Relaxed structures: BiFeO3

In BiFeO3, every Fe atom was replaced by Al, Sc, Ru or La. Each began in the structure of BiFeO3, and the atoms and the lattice relaxed within its symmetry.

BiLaO3 (R3c), relaxed in PBE (Quantum ESPRESSO):
{"group": "R3c", "cell": {"a": 6.31, "c": 15.371}, "sites": [["Bi", "6a", 0, 0, 0.4864], ["La", "6a", 0, 0, 0.2683], ["O", "18b", 0.0101, 0.2754, 0.3895]]}

BiAlO3 (R3c), held on the lattice of BiFeO3, relaxed in PBE (Quantum ESPRESSO):
{"group": "R3c", "cell": {"a": 5.618, "c": 14.023}, "sites": [["Al", "6a", 0, 0, 0.2799], ["Bi", "6a", 0, 0, 0.4967], ["O", "18b", 0.0113, 0.4798, 0.0488]]}
